Mg3ZnCd (Imm2)

Mg3ZnCd was derived from Mg3Zn2 (Immm) by replacing 50% of the Zn by Cd in an ordered pattern.

Method
We optimised the atoms and lattice with plane-wave r2SCAN in our DFT code, keeping the symmetry. For comparison we relaxed it with the hybrid HSE06 (our DFT code), PBEsol (our DFT code) and the machine-learned potential PET-OMat-S.

Computing times, on virtual CPUs of a shared AMD EPYC server
Method | k-points | One run
r2SCAN (our DFT code) | 10×10×10 | 85 s on 1 CPU
PBEsol (our DFT code) | 10×10×10 | 86 s on 1 CPU
LAK (VASP) | 10×10×10 | not given
rMS-RPBEl (VASP) | 10×10×10 | not given
HSE06 (our DFT code) | 8×8×8 | 70 s on 6 CPUs
HSEsol (our DFT code) | 8×8×8 | 68 s on 6 CPUs
PET-OMat-S | n/a | under 1 s on 1 CPU
One run is the wall time to compute the 5-atom cell from scratch, at fixed geometry with those k-points, plus any analysis of its bands, orbitals and charges, which differs between methods.

HSE06 tends to make a metal's bands too wide and its moments too large, so a GGA is often nearer to measurement. The density of states is a broadened average over interpolated bands, and can be 20% or more from the value at the Fermi level itself. The k-mesh alone can make changes of about 3% in the density of states, so its trend here is hardly resolved.

Structure
The crystal is orthorhombic (Imm2). Its primitive cell in POSCAR format:
Mg3ZnCd
1.0
-2.3064 2.8347 -3.9741
2.3064 2.8346 3.9741
2.3064 -2.8347 -3.9741
Mg Cd Zn
3 1 1
Direct
0.0126 0.0126 0
0.6921 0.5008 0.1912
0.3096 0.5008 0.8088
0.7242 0.2242 0.5
0.2615 0.7615 0.5

Stability
At 0 K, r2SCAN finds no imaginary vibration at the zone centre, though PET-OMat-S finds it unstable, with imaginary vibration in a supercell of 40 atoms (down to 46i cm⁻¹).

Properties
Property | Method and value
Formation energy (eV/atom) | r2SCAN gives −0.036, HSE06 gives −0.034, PBEsol gives −0.041, PET-OMat-S gives −0.040
Volume per atom (Å³) | r2SCAN gives 20.79, HSE06 gives 21.33, PBEsol gives 20.57, PET-OMat-S gives 21.36
Bulk modulus (GPa) | HSE06 gives 44, PBEsol gives 48, PET-OMat-S gives 42
Density of states at E_F (states/eV per atom) | r2SCAN gives 0.28, HSE06 gives 0.27, PBEsol gives 0.31
Highest phonon at Γ (cm⁻¹) | r2SCAN gives 280, HSE06 gives 274, PBEsol gives 278, PET-OMat-S gives 267

It has no band gap in r2SCAN. It has none in HSE06 or HSEsol either.